Computed properties of Na2PtO2 (P-3m1)

Na2PtO2 was modelled from Li2NiO2 (P-3m1) by replacing Li by Na, then replacing Ni by Pt.

PBEsol: plane-wave DFT (our DFT code), gave the structure
r2SCAN: meta-GGA DFT (our DFT code), relaxed for itself
ωB97X: hybrid DFT (VASP), relaxed for itself

Computing times, on virtual CPUs of a shared AMD EPYC server
Method | k-points | One run
PBEsol (our DFT code) | 13×13×4 | 22 s on 1 CPU
r2SCAN (our DFT code) | 13×13×4 | 16 s on 1 CPU
TASK (VASP) | 13×13×4 | not given
HSE06 (VASP) | 12×12×4 | not given
ωB97X (VASP) | 5×5×2 | not given
RPA@r2SCAN (VASP) | n/a | not given
One run is the wall time to compute the 5-atom cell from scratch, at fixed geometry with those k-points, plus any analysis of its bands, orbitals and charges, which differs between methods. HSE06 (VASP) takes its exact exchange from every second k-point along each axis. Semilocal runs correct the energies, forces and stresses of ωB97X (VASP) for a coarse k-mesh, and a single run's time leaves them out. The RPA's time for a cell covers about twenty starts of its program, on the primitive cell and several k-meshes, which count as one run.

A machine-learned potential finds that this structure, once disturbed, distorts and gains at least 167 meV per atom. ωB97X is a long-range-corrected hybrid that was fitted to molecules, and leaves out a solid's screening.

The crystal is trigonal (P-3m1). Its primitive cell in POSCAR format:
Na2PtO2
1.0
3.4509 0 0
-1.7255 2.9886 0
0 0 7.8304
Na O Pt
2 2 1
Direct
0.3333 0.6667 0.2832
0.6667 0.3333 0.7168
0.3333 0.6667 0.8918
0.6667 0.3333 0.1082
0 0 0

Na has 3 O at 2.42 Å; Pt has 6 O at 2.17 Å.

At 0 K, PBEsol finds it unstable against strain, though PBEsol in the program VASP finds no imaginary vibration at the zone centre. The RPA's numerical error is about 5 meV per atom in a crystal with a clear gap and 15 in one without (40 in a magnetic metal), or at times three times that, so it doesn't resolve smaller differences. In RPA@r2SCAN (VASP), at the PBEsol geometry and so with some strain energy, this crystal's formation energy from the elements is −0.635 eV/atom.

Formation energy (eV/atom): PBEsol gives −0.625, r2SCAN gives −0.683
Volume per atom (Å³): PBEsol gives 16.15, r2SCAN gives 16.44, ωB97X gives 17.06
Highest TO phonon at Γ (cm⁻¹): PBEsol gives 393, r2SCAN gives 389

It has no band gap in PBEsol. It has none in HSE06 either. The hybrid HSE06 in our DFT code has no result, as its relaxation didn't settle in 14 steps. The machine-learned potential CHGNet 0.3.0 has no result, as it relaxes the parent to another structure.